Relaxed structures: RbKBi2O4

Films of RbKBi2O4 with (100) faces were cut to different thicknesses. Each has the bulk's composition, and bare surfaces. Indices refer to the conventional cell of the ordered crystal (C2). The in-plane lattice was held at the bulk's, and all atoms relaxed.

RbKBi2O4 (C2), relaxed in HSE06:
{"group": "C2", "cell": {"a": 8.032, "b": 8.554, "c": 5.965, "beta": 124.83}, "sites": [["Bi", "2a", 0, 0.5405, 0], ["Bi", "2b", 0, 0.7311, 0.5], ["K", "2b", 0, 0.2663, 0.5], ["O", "4c", 0.1831, 0.5771, 0.4675], ["O", "4c", 0.1854, 0.6952, 0.9722], ["Rb", "2a", 0, 0.9988, 0]]}

RbKBi2O4 (C2), relaxed in PBEsol:
{"group": "C2", "cell": {"a": 7.922, "b": 8.167, "c": 5.985, "beta": 124.51}, "sites": [["Bi", "2a", 0, 0.5344, 0], ["Bi", "2b", 0, 0.7363, 0.5], ["K", "2b", 0, 0.2658, 0.5], ["O", "4c", 0.1875, 0.572, 0.4666], ["O", "4c", 0.1896, 0.6994, 0.9713], ["Rb", "2a", 0, 0.0019, 0]]}

RbKBi2O4 (C2), relaxed in r2SCAN:
{"group": "C2", "cell": {"a": 7.988, "b": 8.251, "c": 5.975, "beta": 124.39}, "sites": [["Bi", "2a", 0, 0.5345, 0], ["Bi", "2b", 0, 0.7361, 0.5], ["K", "2b", 0, 0.2661, 0.5], ["O", "4c", 0.1843, 0.5741, 0.4662], ["O", "4c", 0.1866, 0.6972, 0.9712], ["Rb", "2a", 0, 0.0021, 0]]}

The (100) surface of RbKBi2O4 (C2), 6.5 Å film, relaxed in HSE06:
16
Lattice="5.9655 0 0 0 8.5481 0 0 0 18.7394" pbc="T T F"
O 4.151 0.444 6.902
O 1.163 1.781 6.895
Rb 2.305 4.207 7.488
Bi 2.199 0.332 7.922
Bi 5.169 1.917 7.92
K 5.294 6.841 7.909
O 3.154 1.577 9.243
O 0.155 0.692 9.269
O 0.592 4.966 9.47
O 3.559 5.852 9.496
K 1.419 2.567 10.83
Bi 4.515 4.606 10.818
Bi 1.544 6.191 10.819
Rb 4.408 8.481 11.251
O 2.563 4.718 11.837
O 5.55 6.055 11.845

The (100) surface of RbKBi2O4 (C2), 6.5 Å film, relaxed in PBEsol:
16
Lattice="5.9844 0 0 0 8.1673 0 0 0 18.7394" pbc="T T F"
O 4.161 0.432 6.897
O 1.16 1.679 6.877
Rb 2.352 4.027 7.497
K 5.342 6.498 7.851
Bi 2.239 0.274 7.97
Bi 5.222 1.884 7.954
O 0.169 0.607 9.312
O 3.171 1.598 9.275
O 0.582 4.69 9.427
O 3.563 5.682 9.465
Bi 4.495 4.358 10.769
Bi 1.512 5.967 10.786
K 1.393 2.415 10.888
Rb 4.383 8.11 11.243
O 2.574 4.516 11.842
O 5.575 5.762 11.863

The (100) surface of RbKBi2O4 (C2), 6.5 Å film, relaxed in r2SCAN:
16
Lattice="5.9749 0 0 0 8.2538 0 0 0 18.7394" pbc="T T F"
O 4.177 0.418 6.838
O 1.181 1.704 6.813
Rb 2.332 4.102 7.519
Bi 2.236 0.279 7.878
Bi 5.215 1.895 7.858
K 5.32 6.553 7.897
O 0.164 0.641 9.223
O 3.163 1.588 9.182
O 0.585 4.768 9.516
O 3.561 5.715 9.558
K 1.404 2.426 10.843
Bi 4.487 4.406 10.862
Bi 1.509 6.021 10.881
Rb 4.392 8.228 11.22
O 2.547 4.544 11.901
O 5.543 5.831 11.927

The (100) surface of RbKBi2O4 (C2), 9.8 Å film, relaxed in HSE06:
24
Lattice="5.9655 0 0 0 8.5481 0 0 0 22.0036" pbc="T T F"
O 1.214 1.786 6.605
O 4.214 0.363 6.707
Bi 5.202 1.91 7.604
Bi 2.207 0.363 7.692
Rb 2.225 4.132 7.719
K 5.204 6.836 7.993
O 3.169 1.685 8.943
O 0.22 0.728 8.976
O 0.455 4.95 9.763
O 3.447 5.899 9.773
Rb 4.476 0.127 11.002
K 1.493 2.209 11.002
Bi 4.476 4.586 11.002
Bi 1.493 6.243 11.002
O 2.531 4.95 12.241
O 5.504 5.899 12.231
O 2.765 0.728 13.028
O 5.782 1.685 13.06
K 3.747 6.836 14.011
Bi 0.779 0.363 14.312
Rb 0.761 4.132 14.284
Bi 3.75 1.91 14.399
O 4.737 0.363 15.297
O 1.771 1.786 15.398

The (100) surface of RbKBi2O4 (C2), 9.8 Å film, relaxed in PBEsol:
24
Lattice="5.9844 0 0 0 8.1673 0 0 0 22.0036" pbc="T T F"
O 1.247 1.735 6.623
O 4.258 0.324 6.727
Bi 2.253 0.316 7.741
Bi 5.257 1.873 7.658
Rb 2.268 4.025 7.707
K 5.259 6.465 8.003
O 0.269 0.653 9.032
O 3.226 1.674 8.994
O 0.456 4.673 9.746
O 3.457 5.653 9.76
Rb 4.49 0.101 11.002
K 1.498 2.147 11.002
Bi 4.49 4.31 11.002
Bi 1.498 5.992 11.002
O 5.523 5.653 12.244
O 2.539 4.673 12.258
O 2.726 0.653 12.972
O 5.753 1.674 13.009
K 3.721 6.465 14.001
Bi 0.742 0.316 14.262
Bi 3.723 1.873 14.345
Rb 0.727 4.025 14.297
O 4.721 0.324 15.276
O 1.748 1.735 15.38

The (100) surface of RbKBi2O4 (C2), 9.8 Å film, relaxed in r2SCAN:
24
Lattice="5.9749 0 0 0 8.2538 0 0 0 22.0036" pbc="T T F"
O 1.241 1.731 6.592
O 4.247 0.345 6.699
Bi 5.242 1.894 7.615
Bi 2.242 0.317 7.705
Rb 2.254 4.069 7.672
K 5.241 6.544 7.989
O 0.25 0.687 8.99
O 3.202 1.667 8.953
O 0.463 4.733 9.755
O 3.458 5.695 9.77
Rb 4.483 0.107 11.002
K 1.495 2.167 11.002
Bi 4.483 4.355 11.002
Bi 1.495 6.05 11.002
O 2.528 4.733 12.248
O 5.507 5.695 12.234
O 2.741 0.687 13.014
O 5.763 1.667 13.051
K 3.724 6.544 14.015
Bi 0.748 0.317 14.299
Rb 0.737 4.069 14.331
Bi 3.723 1.894 14.389
O 4.719 0.345 15.305
O 1.749 1.731 15.411

The (100) surface of RbKBi2O4 (C2), 13.1 Å film, relaxed in HSE06:
32
Lattice="5.9655 0 0 0 8.5481 0 0 0 25.2677" pbc="T T F"
O 1.156 1.778 6.692
O 4.158 0.427 6.769
Rb 2.234 4.141 7.618
Bi 5.169 1.931 7.724
Bi 2.178 0.369 7.776
K 5.215 6.859 7.903
O 3.119 1.685 9.043
O 0.167 0.714 9.074
O 0.482 4.99 9.597
O 3.475 5.904 9.624
Bi 4.496 4.592 10.851
Bi 1.516 6.236 10.872
K 1.433 2.225 11.041
Rb 4.409 0.035 11.09
O 2.55 4.869 12.037
O 5.518 5.924 12.068
O 2.674 0.594 13.231
O 5.67 1.65 13.2
Rb 0.815 4.309 14.178
K 3.79 6.499 14.227
Bi 0.728 0.318 14.417
Bi 3.707 1.962 14.395
O 1.748 1.63 15.644
O 4.742 0.716 15.671
O 5.056 4.988 16.194
O 2.105 5.959 16.224
K 0.008 2.585 17.365
Bi 3.045 4.643 17.492
Bi 0.054 6.205 17.543
Rb 2.99 8.415 17.65
O 1.065 4.701 18.499
O 4.068 6.052 18.575

The (100) surface of RbKBi2O4 (C2), 13.1 Å film, relaxed in PBEsol:
32
Lattice="5.9844 0 0 0 8.1673 0 0 0 25.2677" pbc="T T F"
O 1.202 1.711 6.717
O 4.215 0.395 6.8
Rb 2.3 4.021 7.627
Bi 2.246 0.319 7.843
Bi 5.247 1.895 7.789
K 5.292 6.494 7.921
O 0.23 0.636 9.142
O 3.189 1.684 9.106
O 0.508 4.696 9.607
O 3.508 5.667 9.625
Bi 4.518 4.327 10.872
Bi 1.529 5.994 10.887
Rb 4.43 0.038 11.099
K 1.455 2.143 11.068
O 2.592 4.632 12.087
O 5.567 5.679 12.101
O 2.648 0.548 13.181
O 5.657 1.595 13.167
Rb 0.81 4.122 14.168
K 3.785 6.226 14.2
Bi 0.722 0.244 14.395
Bi 3.711 1.911 14.381
O 1.732 1.584 15.643
O 4.732 0.612 15.66
O 5.01 4.72 16.126
O 2.051 5.768 16.162
K 5.933 2.41 17.347
Bi 2.994 4.403 17.424
Bi 5.977 5.978 17.479
Rb 2.94 8.105 17.64
O 1.025 4.479 18.468
O 4.038 5.795 18.551

The (100) surface of RbKBi2O4 (C2), 13.1 Å film, relaxed in r2SCAN:
32
Lattice="5.9749 0 0 0 8.2538 0 0 0 25.2677" pbc="T T F"
O 4.209 0.399 6.738
O 1.201 1.72 6.651
Rb 2.276 4.072 7.594
Bi 5.229 1.91 7.7
Bi 2.232 0.32 7.762
K 5.267 6.562 7.906
O 3.165 1.672 9.023
O 0.212 0.673 9.059
O 0.509 4.756 9.633
O 3.503 5.71 9.647
Bi 4.505 4.376 10.889
Bi 1.521 6.055 10.901
K 1.45 2.168 11.026
Rb 4.425 0.046 11.062
O 2.571 4.695 12.09
O 5.54 5.73 12.104
O 2.66 0.568 13.177
O 5.666 1.603 13.164
Rb 0.807 4.172 14.205
K 3.782 6.295 14.241
Bi 0.726 0.25 14.378
Bi 3.711 1.928 14.367
O 4.723 0.629 15.635
O 1.729 1.583 15.621
O 5.02 4.8 16.208
O 2.067 5.799 16.244
K 5.94 2.436 17.362
Bi 3 4.447 17.506
Bi 0.003 6.037 17.567
Rb 2.955 8.199 17.674
O 1.023 4.526 18.53
O 4.031 5.846 18.617

The (100) surface of RbKBi2O4 (C2), 16.3 Å film, relaxed in HSE06:
40
Lattice="5.9655 0 0 0 8.5481 0 0 0 28.5319" pbc="T T F"
O 1.141 1.791 6.616
O 4.143 0.388 6.704
Bi 5.136 1.918 7.629
Bi 2.144 0.367 7.693
Rb 2.186 4.144 7.651
K 5.169 6.84 7.926
O 0.149 0.72 8.988
O 3.099 1.68 8.956
O 0.436 4.971 9.675
O 3.425 5.905 9.688
Bi 4.448 4.597 10.924
Bi 1.468 6.241 10.937
Rb 4.394 0.034 10.997
K 1.412 2.247 10.955
O 2.506 4.906 12.131
O 5.469 5.924 12.144
O 2.697 0.653 13.072
O 5.698 1.68 13.051
Bi 0.748 0.35 14.266
Bi 3.731 1.981 14.266
Rb 0.748 4.27 14.266
K 3.731 6.533 14.266
O 4.764 0.653 15.46
O 1.763 1.68 15.481
O 4.955 4.906 16.401
O 1.992 5.924 16.388
Rb 3.067 0.034 17.535
K 0.084 2.247 17.577
Bi 3.013 4.597 17.608
Bi 0.028 6.241 17.595
O 4.036 5.905 18.844
O 1.06 4.971 18.857
O 1.346 0.72 19.544
O 4.362 1.68 19.576
K 2.293 6.84 20.606
Bi 5.317 0.367 20.839
Bi 2.325 1.918 20.903
Rb 5.275 4.144 20.88
O 3.318 0.388 21.828
O 0.355 1.791 21.916

The (100) surface of RbKBi2O4 (C2), 16.3 Å film, relaxed in PBEsol:
40
Lattice="5.9844 0 0 0 8.1673 0 0 0 28.5319" pbc="T T F"
O 1.219 1.727 6.663
O 4.232 0.348 6.757
Bi 5.241 1.878 7.713
Rb 2.277 4.026 7.678
Bi 2.239 0.314 7.779
K 5.271 6.469 7.967
O 3.201 1.671 9.038
O 0.244 0.643 9.077
O 0.486 4.69 9.698
O 3.48 5.658 9.702
Rb 4.449 0.037 11.031
K 1.467 2.168 10.999
Bi 4.505 4.332 10.961
Bi 1.516 5.999 10.968
O 2.57 4.654 12.19
O 5.538 5.69 12.188
O 5.711 1.645 13.035
O 2.7 0.59 13.056
Bi 0.75 0.293 14.266
Bi 3.742 1.942 14.266
Rb 0.75 4.113 14.266
K 3.742 6.24 14.266
O 4.785 0.59 15.476
O 1.774 1.645 15.497
O 4.915 4.654 16.342
O 1.946 5.69 16.344
Rb 3.036 0.037 17.501
K 0.033 2.168 17.533
Bi 2.98 4.332 17.571
Bi 5.968 5.999 17.564
O 1.014 4.69 18.834
O 4.005 5.658 18.83
O 1.257 0.643 19.455
O 4.284 1.671 19.494
K 2.213 6.469 20.565
Bi 5.245 0.314 20.753
Bi 2.244 1.878 20.818
Rb 5.208 4.026 20.854
O 3.253 0.348 21.775
O 0.282 1.727 21.869

The (100) surface of RbKBi2O4 (C2), 16.3 Å film, relaxed in r2SCAN:
40
Lattice="5.9749 0 0 0 8.2538 0 0 0 28.5319" pbc="T T F"
O 1.205 1.73 6.593
O 4.213 0.368 6.689
Bi 5.216 1.901 7.628
Rb 2.249 4.075 7.616
Bi 2.218 0.317 7.7
K 5.241 6.549 7.923
O 0.215 0.68 8.994
O 3.167 1.665 8.957
O 0.478 4.754 9.683
O 3.468 5.705 9.688
Bi 4.483 4.379 10.935
Bi 1.499 6.059 10.944
Rb 4.433 0.044 10.993
K 1.454 2.186 10.959
O 2.543 4.715 12.153
O 5.507 5.733 12.155
O 5.71 1.638 13.042
O 2.703 0.606 13.063
Bi 0.749 0.29 14.266
Bi 3.736 1.953 14.266
Rb 0.749 4.15 14.266
K 3.736 6.308 14.266
O 4.77 0.606 15.469
O 1.763 1.638 15.49
O 4.93 4.715 16.379
O 1.966 5.733 16.377
Rb 3.04 0.044 17.539
K 0.044 2.186 17.573
Bi 2.99 4.379 17.597
Bi 5.974 6.059 17.588
O 1.021 4.754 18.849
O 4.005 5.705 18.844
O 1.283 0.68 19.537
O 4.306 1.665 19.575
K 2.232 6.549 20.609
Bi 5.255 0.317 20.832
Bi 2.257 1.901 20.904
Rb 5.224 4.075 20.916
O 3.26 0.368 21.843
O 0.294 1.73 21.938
